Relaxed structures: ZrGe2SiO8

The Si and Ge atoms of ZrGe2SiO8 were arranged in different patterns on the sites that they share. All patterns used one cell of 24 atoms with 6 of these sites, and the atoms and the lattice relaxed.

ZrGe2SiO8 (P2/m), unstable to distortion according to a learned potential, relaxed in PBE:
{"group": "P2/m", "cell": {"a": 5.879, "b": 6.436, "c": 7.144, "beta": 114.26}, "sites": [["Ge", "1c", 0, 0, 0.5], ["Ge", "1d", 0.5, 0, 0], ["Ge", "2n", 0.2468, 0.5, 0.9981], ["O", "2k", 0, 0.2885, 0.5], ["O", "2l", 0.5, 0.2767, 0.5], ["O", "2m", 0.1635, 0, 0.3049], ["O", "2m", 0.3553, 0, 0.6878], ["O", "2n", 0.0937, 0.5, 0.1834], ["O", "2n", 0.4114, 0.5, 0.8191], ["O", "4o", 0.2348, 0.1859, 0.9943], ["Si", "1a", 0, 0, 0], ["Si", "1g", 0.5, 0, 0.5], ["Zr", "2n", 0.2531, 0.5, 0.5005]]}

ZrGe2SiO8 (Amm2), relaxed in PBE:
{"group": "Amm2", "cell": {"a": 6.46, "b": 12.968, "c": 5.885}, "sites": [["Ge", "2a", 0, 0, 0.4961], ["Ge", "2b", 0.5, 0, 0.7525], ["Ge", "4d", 0, 0.2492, 0.7499], ["O", "4c", 0.1875, 0, 0.7613], ["O", "4c", 0.1906, 0, 0.2387], ["O", "4d", 0, 0.1486, 0.0023], ["O", "4d", 0, 0.1534, 0.4978], ["O", "4e", 0.5, 0.0883, 0.4823], ["O", "4e", 0.5, 0.0892, 0.0174], ["O", "8f", 0.2871, 0.2452, 0.75], ["Si", "2a", 0, 0, 0.0044], ["Si", "2b", 0.5, 0, 0.2476], ["Zr", "4e", 0.5, 0.2498, 0.5]]}
